Sn5SiGe8 (Cm)

This crystal was built from Sn3Ge4 (C2/m; itself made from Ge by substitution) by replacing 16.7% of the Sn by Si in an ordered pattern.

Method
We optimised the atoms and lattice with plane-wave r2SCAN in VASP, keeping the symmetry. For comparison we relaxed it with the machine-learned potential MACE-MPA-0.

Computing times, on virtual CPUs of a shared Intel Xeon server
Method | k-points | One run
r2SCAN (VASP) | 8×8×3 | not given
r2SCAN (GPAW) | 8×8×3 | 17 min on 8 CPUs
MACE-MPA-0 | n/a | under 1 s on 1 CPU
One run is the wall time to compute the 14-atom cell from scratch, at fixed geometry with those k-points, plus any analysis of its bands, orbitals and charges, which differs between methods.

The density of states is a broadened average over interpolated bands, and can be 20% or more from the value at the Fermi level itself.

Structure
data_Sn5SiGe8
_symmetry_space_group_name_H-M 'Cm'
_symmetry_Int_Tables_number 8
_cell_length_a 14.011
_cell_length_b 4.225
_cell_length_c 12.71
_cell_angle_alpha 90
_cell_angle_beta 95.76
_cell_angle_gamma 90
loop_
_atom_site_label
_atom_site_fract_x
_atom_site_fract_y
_atom_site_fract_z
Ge1 0.7405 0 0.5446
Ge2 0.2756 0 0.4476
Ge3 0.9717 0 0.3133
Ge4 0.6859 0 0.1572
Ge5 0.4127 0 0.0153
Ge6 0.5842 0 0.9882
Ge7 0.311 0 0.8458
Ge8 0.0251 0 0.6939
Si1 0.4401 0 0.4063
Sn1 0.1545 0 0.2721
Sn2 0.87 0 0.125
Sn3 0.128 0 0.8794
Sn4 0.8438 0 0.7315
Sn5 0.557 0 0.5799

Properties
Property | Method and value
Formation energy (eV/atom) | r2SCAN gives 0.051, MACE-MPA-0 gives 0.055
Volume per atom (Å³) | r2SCAN gives 26.73, MACE-MPA-0 gives 26.89
Bulk modulus (GPa) | MACE-MPA-0 gives 53
Density of states within 0.4 eV of E_F (states/eV per atom) | r2SCAN gives 0.04

It has no band gap in r2SCAN, and the states at the Fermi level are mainly Ge p, Sn p and Ge s.

Stability
At 0 K, MACE-MPA-0 finds no imaginary vibration in a supercell of 56 atoms. In r2SCAN it is unstable against its elements.